MnCrOS (Pm)

MnCrOS was modelled from MnFeOS (R3m; itself made from FeO by substitution) by replacing Fe by Cr.

We optimised the atoms and lattice with plane-wave PBE in VASP, keeping the symmetry.

Computing times, on virtual CPUs of a shared server
Method | k-points | One run
PBE (VASP) | 12×6×7 | 3.2 min on 12 CPUs
One run is the wall time to compute the 8-atom cell from scratch, at fixed geometry with those k-points, plus any analysis of its bands, orbitals and charges, which differs between methods.

The density of states is a broadened average over interpolated bands, and can be 20% or more from the value at the Fermi level itself. The formation energy's elemental references include antiferromagnetic fcc Mn and the S8 molecule. Bulk MnCrOS was computed with one antiparallel order, which can lower its symmetry. At its relaxed geometry under PBE, the parallel order ends about 170 meV per magnetic atom higher, and no other order was tried.

The crystal is monoclinic, Pm (No. 6), with a = 5.893 Å, b = 3.257 Å, c = 5.926 Å, β = 94.5°. Its sites are O 1a (0.867, 0, 0.310), 1b (0.411, 1/2, 0.306); S 1a (0.185, 0, 0.735), 1b (0.664, 1/2, 0.824); Mn 1b (0.083, 1/2, 0.371), 1a (0.584, 0, 0.470); Cr 1a (0.907, 0, 0.989), 1b (0.298, 1/2, 0.996).

Property | PBE
Formation energy (eV/atom) | −0.897
Spin moment per atom (μB) | 0.02
Volume per atom (Å³) | 14.18
Density of states within 0.4 eV of E_F (states/eV per atom) | 0.40

It has no band gap in PBE, and the states at the Fermi level are mainly Cr d. The machine-learned potential MACE-MPA-0 has no result, as it relaxes the crystal to another structure.